Relaxed structures: Ga4AlAs3Sb2

Hydrostatic pressure was applied to Ga4AlAs3Sb2. The atoms and the lattice relaxed at each pressure.

Ga4AlAs3Sb2 (Imm2), at 0.5 GPa, relaxed in HSE06 (VASP):
{"group": "Imm2", "cell": {"a": 4.139, "b": 4.14, "c": 29.172}, "sites": [["Al", "2a", 0, 0, 0.6029], ["As", "2b", 0, 0.5, 0.1496], ["As", "2b", 0, 0.5, 0.5562], ["As", "2b", 0, 0.5, 0.7441], ["Ga", "2a", 0, 0, 0.0087], ["Ga", "2a", 0, 0, 0.1969], ["Ga", "2a", 0, 0, 0.4001], ["Ga", "2a", 0, 0, 0.7914], ["Sb", "2b", 0, 0.5, 0.3458], ["Sb", "2b", 0, 0.5, 0.9543]]}

Ga4AlAs3Sb2 (Imm2), at 0.5 GPa, relaxed in PBEsol (VASP):
{"group": "Imm2", "cell": {"a": 4.135, "b": 4.136, "c": 28.991}, "sites": [["Al", "2a", 0, 0, 0.6029], ["As", "2b", 0, 0.5, 0.1498], ["As", "2b", 0, 0.5, 0.556], ["As", "2b", 0, 0.5, 0.7442], ["Ga", "2a", 0, 0, 0.0086], ["Ga", "2a", 0, 0, 0.1971], ["Ga", "2a", 0, 0, 0.4], ["Ga", "2a", 0, 0, 0.7913], ["Sb", "2b", 0, 0.5, 0.3458], ["Sb", "2b", 0, 0.5, 0.9542]]}

Ga4AlAs3Sb2 (Imm2), at 0.5 GPa, relaxed in r2SCAN (VASP):
{"group": "Imm2", "cell": {"a": 4.139, "b": 4.141, "c": 29.084}, "sites": [["Al", "2b", 0, 0.5, 0.603], ["As", "2a", 0, 0, 0.1496], ["As", "2a", 0, 0, 0.5563], ["As", "2a", 0, 0, 0.7441], ["Ga", "2b", 0, 0.5, 0.0088], ["Ga", "2b", 0, 0.5, 0.1969], ["Ga", "2b", 0, 0.5, 0.4], ["Ga", "2b", 0, 0.5, 0.7913], ["Sb", "2a", 0, 0, 0.3458], ["Sb", "2a", 0, 0, 0.9543]]}

Ga4AlAs3Sb2 (Imm2), at 1 GPa, relaxed in HSE06 (VASP):
{"group": "Imm2", "cell": {"a": 4.129, "b": 4.13, "c": 29.103}, "sites": [["Al", "2b", 0, 0.5, 0.6029], ["As", "2a", 0, 0, 0.1496], ["As", "2a", 0, 0, 0.5562], ["As", "2a", 0, 0, 0.7441], ["Ga", "2b", 0, 0.5, 0.0087], ["Ga", "2b", 0, 0.5, 0.1969], ["Ga", "2b", 0, 0.5, 0.4001], ["Ga", "2b", 0, 0.5, 0.7913], ["Sb", "2a", 0, 0, 0.3458], ["Sb", "2a", 0, 0, 0.9543]]}

Ga4AlAs3Sb2 (Imm2), at 1 GPa, relaxed in PBEsol (VASP):
{"group": "Imm2", "cell": {"a": 4.124, "b": 4.126, "c": 28.914}, "sites": [["Al", "2a", 0, 0, 0.603], ["As", "2b", 0, 0.5, 0.1498], ["As", "2b", 0, 0.5, 0.556], ["As", "2b", 0, 0.5, 0.7442], ["Ga", "2a", 0, 0, 0.0087], ["Ga", "2a", 0, 0, 0.197], ["Ga", "2a", 0, 0, 0.4], ["Ga", "2a", 0, 0, 0.7913], ["Sb", "2b", 0, 0.5, 0.3458], ["Sb", "2b", 0, 0.5, 0.9542]]}

Ga4AlAs3Sb2 (Imm2), at 1 GPa, relaxed in r2SCAN (VASP):
{"group": "Imm2", "cell": {"a": 4.129, "b": 4.131, "c": 29.009}, "sites": [["Al", "2a", 0, 0, 0.603], ["As", "2b", 0, 0.5, 0.1496], ["As", "2b", 0, 0.5, 0.5563], ["As", "2b", 0, 0.5, 0.7441], ["Ga", "2a", 0, 0, 0.0088], ["Ga", "2a", 0, 0, 0.1969], ["Ga", "2a", 0, 0, 0.4], ["Ga", "2a", 0, 0, 0.7912], ["Sb", "2b", 0, 0.5, 0.3457], ["Sb", "2b", 0, 0.5, 0.9543]]}

Ga4AlAs3Sb2 (Imm2), at 2 GPa, relaxed in HSE06 (VASP):
{"group": "Imm2", "cell": {"a": 4.109, "b": 4.11, "c": 28.952}, "sites": [["Al", "2a", 0, 0, 0.6029], ["As", "2b", 0, 0.5, 0.1496], ["As", "2b", 0, 0.5, 0.5562], ["As", "2b", 0, 0.5, 0.7441], ["Ga", "2a", 0, 0, 0.0088], ["Ga", "2a", 0, 0, 0.1969], ["Ga", "2a", 0, 0, 0.4001], ["Ga", "2a", 0, 0, 0.7913], ["Sb", "2b", 0, 0.5, 0.3458], ["Sb", "2b", 0, 0.5, 0.9543]]}

Ga4AlAs3Sb2 (Imm2), at 2 GPa, relaxed in PBEsol (VASP):
{"group": "Imm2", "cell": {"a": 4.105, "b": 4.107, "c": 28.768}, "sites": [["Al", "2a", 0, 0, 0.603], ["As", "2b", 0, 0.5, 0.1499], ["As", "2b", 0, 0.5, 0.5561], ["As", "2b", 0, 0.5, 0.7442], ["Ga", "2a", 0, 0, 0.0087], ["Ga", "2a", 0, 0, 0.197], ["Ga", "2a", 0, 0, 0.4], ["Ga", "2a", 0, 0, 0.7912], ["Sb", "2b", 0, 0.5, 0.3457], ["Sb", "2b", 0, 0.5, 0.9542]]}

Ga4AlAs3Sb2 (Imm2), at 2 GPa, relaxed in r2SCAN (VASP):
{"group": "Imm2", "cell": {"a": 4.11, "b": 4.112, "c": 28.867}, "sites": [["Al", "2a", 0, 0, 0.603], ["As", "2b", 0, 0.5, 0.1496], ["As", "2b", 0, 0.5, 0.5563], ["As", "2b", 0, 0.5, 0.744], ["Ga", "2a", 0, 0, 0.0089], ["Ga", "2a", 0, 0, 0.1969], ["Ga", "2a", 0, 0, 0.4], ["Ga", "2a", 0, 0, 0.7911], ["Sb", "2b", 0, 0.5, 0.3457], ["Sb", "2b", 0, 0.5, 0.9544]]}
